SiZr3SnO10 (R3m)

SiZr3SnO10 was modelled from HfZr3TiO10 (R3m; itself made from ZrO2 by substitution) by replacing Ti by Sn, then replacing Hf by Si.

How was it computed?
VASP relaxed the cell in r2SCAN, with PBE PAW potentials (O, Si, Zr_sv, Sn_d), a 520 eV cutoff, Gaussian smearing of 0.1 eV. That geometry also served for the hybrid HSE06 (VASP). A copy was also relaxed with PBEsol (VASP).

Computing times, on virtual CPUs of a shared Intel Xeon server
Method | k-points | One run
r2SCAN (VASP) | 9×9×9 | 5.1 min on 6 CPUs
PBEsol (VASP) | 9×9×9 | 2.1 min on 6 CPUs
SCAN+rVV10 (VASP) | 9×9×9 | 5.7 min on 6 CPUs
HSE06 (VASP) | 4×4×4 | 43 min on 16 CPUs
One run is the wall time to compute the 15-atom cell from scratch, at fixed geometry with those k-points, plus any analysis of its bands, orbitals and charges, which differs between methods. Semilocal runs correct the energies, forces and stresses of HSE06 (VASP) for a coarse k-mesh, and a single run's time leaves them out.

A machine-learned potential finds that this structure, once disturbed, distorts and gains at least 183 meV per atom. The HSE06 k-mesh is coarse, which can put its gap about 0.1 eV off.

Where are the atoms?
data_SiZr3SnO10
_symmetry_space_group_name_H-M 'R3m'
_symmetry_Int_Tables_number 160
_cell_length_a 3.594
_cell_length_b 3.594
_cell_length_c 41.758
_cell_angle_alpha 90
_cell_angle_beta 90
_cell_angle_gamma 120
loop_
_atom_site_label
_atom_site_fract_x
_atom_site_fract_y
_atom_site_fract_z
O1 0 0 0.6559
O2 0 0 0.9579
O3 0 0 0.2558
O4 0 0 0.5538
O5 0 0 0.8512
O6 0 0 0.1495
O7 0 0 0.4477
O8 0 0 0.7445
O9 0 0 0.0411
O10 0 0 0.3441
Sn1 0 0 0.6062
Zr1 0 0 0.2018
Zr2 0 0 0.798
Zr3 0 0 0.393
Si1 0 0 0.9995

What is known of its stability?
At 0 K, the machine-learned potential MACE-MPA-0 finds it unstable, with imaginary vibration at the zone centre (down to 314i cm⁻¹).

What does the calculation predict?
Band gap (eV): r2SCAN gives 2.35, HSE06 gives 3.21, PBEsol gives 1.81
Formation energy (eV/atom): r2SCAN gives −2.893, PBEsol gives −2.755
Volume per atom (Å³): r2SCAN gives 10.38, PBEsol gives 10.30
Harmonic-mean electron mass (m_e): r2SCAN gives 1.303, PBEsol gives 1.116

In r2SCAN the gap is indirect; the valence edge is mainly O p; the conduction edge is mainly Sn s, O p and O s.